Relaxed structures: Hg2SSe

In Hg2SSe, every Hg atom was replaced by Zn or Cd. Each began in the structure of Hg2SSe, and the atoms and the lattice relaxed within its symmetry.

Cd2SSe (P63mc), held on the lattice of Hg2SSe, relaxed in PBE (VASP):
{"group": "P6_3mc", "cell": {"a": 4.337, "c": 14.202}, "sites": [["Cd", "2a", 0, 0, 0.4949], ["Cd", "2b", "1/3", "2/3", 0.2553], ["S", "2b", "1/3", "2/3", 0.4384], ["Se", "2a", 0, 0, 0.1865]]}
